Relaxed structures: Ta2Si

Biaxial strain was applied to Ta2Si in the (110) plane. Positive strain is tensile. The atoms and the rest of the lattice relaxed, so that the only stress is the imposed one.

Ta2Si (I4/mcm), relaxed in OFR2 (VASP):
{"group": "I4/mcm", "cell": {"a": 6.148, "c": 5.032}, "sites": [["Si", "4a", 0, 0, 0.25], ["Ta", "8h", 0.1632, 0.3368, 0]]}

Ta2Si (I4/mcm), relaxed in optB88-vdW (CP2K):
{"group": "I4/mcm", "cell": {"a": 6.186, "c": 5.093}, "sites": [["Si", "4a", 0, 0, 0.25], ["Ta", "8h", 0.1628, 0.3372, 0.5]]}

Ta2Si (I4/mcm), -2.4% biaxial strain in the (110) plane, relaxed in r2SCAN (our DFT code):
{"group": "Fmmm", "cell": {"a": 4.923, "b": 8.519, "c": 8.879}, "sites": [["Si", "8f", 0.25, 0.25, 0.25], ["Ta", "8h", 0, 0.1649, 0], ["Ta", "8i", 0, 0, 0.3388]]}

Ta2Si (I4/mcm), -2.4% biaxial strain in the (110) plane, relaxed in PBEsol (our DFT code):
{"group": "Fmmm", "cell": {"a": 4.916, "b": 8.473, "c": 8.839}, "sites": [["Si", "8f", 0.25, 0.25, 0.25], ["Ta", "8h", 0, 0.1645, 0], ["Ta", "8i", 0, 0, 0.3395]]}

Ta2Si (I4/mcm), -2.4% biaxial strain in the (110) plane, relaxed in OFR2 (VASP):
{"group": "Fmmm", "cell": {"a": 4.912, "b": 8.486, "c": 8.853}, "sites": [["Si", "8f", 0.25, 0.25, 0.25], ["Ta", "8h", 0, 0.1647, 0.5], ["Ta", "8i", 0, 0, 0.1607]]}

Ta2Si (I4/mcm), -2.4% biaxial strain in the (110) plane, relaxed in HSE06 (our DFT code):
{"group": "Fmmm", "cell": {"a": 4.919, "b": 8.52, "c": 8.877}, "sites": [["Si", "8f", 0.25, 0.25, 0.25], ["Ta", "8h", 0, 0.1651, 0], ["Ta", "8i", 0, 0, 0.3382]]}

Ta2Si (I4/mcm), -1.2% biaxial strain in the (110) plane, relaxed in r2SCAN (our DFT code):
{"group": "Fmmm", "cell": {"a": 4.983, "b": 8.623, "c": 8.803}, "sites": [["Si", "8f", 0.25, 0.25, 0.25], ["Ta", "8h", 0, 0.1642, 0], ["Ta", "8i", 0, 0, 0.3376]]}

Ta2Si (I4/mcm), -1.2% biaxial strain in the (110) plane, relaxed in PBEsol (our DFT code):
{"group": "Fmmm", "cell": {"a": 4.976, "b": 8.577, "c": 8.76}, "sites": [["Si", "8f", 0.25, 0.25, 0.25], ["Ta", "8h", 0, 0.1638, 0.5], ["Ta", "8i", 0, 0, 0.1617]]}

Ta2Si (I4/mcm), -1.2% biaxial strain in the (110) plane, relaxed in OFR2 (VASP):
{"group": "Fmmm", "cell": {"a": 4.973, "b": 8.59, "c": 8.773}, "sites": [["Si", "8f", 0.25, 0.25, 0.25], ["Ta", "8h", 0, 0.164, 0], ["Ta", "8i", 0, 0, 0.338]]}

Ta2Si (I4/mcm), -1.2% biaxial strain in the (110) plane, relaxed in HSE06 (our DFT code):
{"group": "Fmmm", "cell": {"a": 4.979, "b": 8.624, "c": 8.805}, "sites": [["Si", "8f", 0.25, 0.25, 0.25], ["Ta", "8h", 0, 0.1645, 0], ["Ta", "8i", 0, 0, 0.3372]]}

Ta2Si (I4/mcm), +1.2% biaxial strain in the (110) plane, relaxed in r2SCAN (our DFT code):
{"group": "Fmmm", "cell": {"a": 5.104, "b": 8.654, "c": 8.833}, "sites": [["Si", "8f", 0.25, 0.25, 0.25], ["Ta", "8h", 0, 0.1647, 0.5], ["Ta", "8i", 0, 0, 0.1628]]}

Ta2Si (I4/mcm), +1.2% biaxial strain in the (110) plane, relaxed in PBEsol (our DFT code):
{"group": "Fmmm", "cell": {"a": 5.097, "b": 8.605, "c": 8.785}, "sites": [["Si", "8f", 0.25, 0.25, 0.25], ["Ta", "8h", 0, 0.1643, 0], ["Ta", "8i", 0, 0, 0.3378]]}

Ta2Si (I4/mcm), +1.2% biaxial strain in the (110) plane, relaxed in OFR2 (VASP):
{"group": "Fmmm", "cell": {"a": 5.093, "b": 8.618, "c": 8.799}, "sites": [["Si", "8f", 0.25, 0.25, 0.25], ["Ta", "8h", 0, 0.1644, 0], ["Ta", "8i", 0, 0, 0.3376]]}

Ta2Si (I4/mcm), +1.2% biaxial strain in the (110) plane, relaxed in HSE06 (our DFT code):
{"group": "Fmmm", "cell": {"a": 5.1, "b": 8.651, "c": 8.834}, "sites": [["Si", "8f", 0.25, 0.25, 0.25], ["Ta", "8h", 0, 0.1652, 0], ["Ta", "8i", 0, 0, 0.3367]]}

Ta2Si (I4/mcm), +2.4% biaxial strain in the (110) plane, relaxed in r2SCAN (our DFT code):
{"group": "Fmmm", "cell": {"a": 5.165, "b": 8.584, "c": 8.937}, "sites": [["Si", "8f", 0.25, 0.25, 0.25], ["Ta", "8h", 0, 0.1658, 0.5], ["Ta", "8i", 0, 0, 0.1621]]}

Ta2Si (I4/mcm), +2.4% biaxial strain in the (110) plane, relaxed in PBEsol (our DFT code):
{"group": "Fmmm", "cell": {"a": 5.157, "b": 8.535, "c": 8.89}, "sites": [["Si", "8f", 0.25, 0.25, 0.25], ["Ta", "8h", 0, 0.1655, 0], ["Ta", "8i", 0, 0, 0.3386]]}

Ta2Si (I4/mcm), +2.4% biaxial strain in the (110) plane, relaxed in OFR2 (VASP):
{"group": "Fmmm", "cell": {"a": 5.154, "b": 8.546, "c": 8.903}, "sites": [["Si", "8f", 0.25, 0.25, 0.25], ["Ta", "8h", 0, 0.1656, 0.5], ["Ta", "8i", 0, 0, 0.1616]]}

Ta2Si (I4/mcm), +2.4% biaxial strain in the (110) plane, relaxed in HSE06 (our DFT code):
{"group": "Fmmm", "cell": {"a": 5.161, "b": 8.579, "c": 8.939}, "sites": [["Si", "8f", 0.25, 0.25, 0.25], ["Ta", "8h", 0, 0.1666, 0.5], ["Ta", "8i", 0, 0, 0.1626]]}

Ta2Si (I4/mcm), +2.4% biaxial strain in the (110) plane, relaxed in optB88-vdW (CP2K):
{"group": "Fmmm", "cell": {"a": 5.215, "b": 8.596, "c": 8.959}, "sites": [["Si", "8f", 0.25, 0.25, 0.25], ["Ta", "8h", 0, 0.1652, 0], ["Ta", "8i", 0, 0, 0.3391]]}

Ta2Si (I4/mcm), +2.4% biaxial strain in the (110) plane, other dimensions held, relaxed in r2SCAN (our DFT code):
{"group": "Fmmm", "cell": {"a": 5.165, "b": 8.728, "c": 8.937}, "sites": [["Si", "8f", 0.25, 0.25, 0.25], ["Ta", "8h", 0, 0.1652, 0.5], ["Ta", "8i", 0, 0, 0.163]]}

Ta2Si (I4/mcm), +2.4% biaxial strain in the (110) plane, other dimensions held, relaxed in PBEsol (our DFT code):
{"group": "Fmmm", "cell": {"a": 5.157, "b": 8.681, "c": 8.89}, "sites": [["Si", "8f", 0.25, 0.25, 0.25], ["Ta", "8h", 0, 0.1648, 0], ["Ta", "8i", 0, 0, 0.3375]]}

Ta2Si (I4/mcm), +2.4% biaxial strain in the (110) plane, other dimensions held, relaxed in OFR2 (VASP):
{"group": "Fmmm", "cell": {"a": 5.154, "b": 8.694, "c": 8.903}, "sites": [["Si", "8f", 0.25, 0.25, 0.25], ["Ta", "8h", 0, 0.165, 0.5], ["Ta", "8i", 0, 0, 0.1626]]}

Ta2Si (I4/mcm), +2.4% biaxial strain in the (110) plane, other dimensions held, relaxed in HSE06 (our DFT code):
{"group": "Fmmm", "cell": {"a": 5.161, "b": 8.729, "c": 8.939}, "sites": [["Si", "8f", 0.25, 0.25, 0.25], ["Ta", "8h", 0, 0.1658, 0.5], ["Ta", "8i", 0, 0, 0.1637]]}
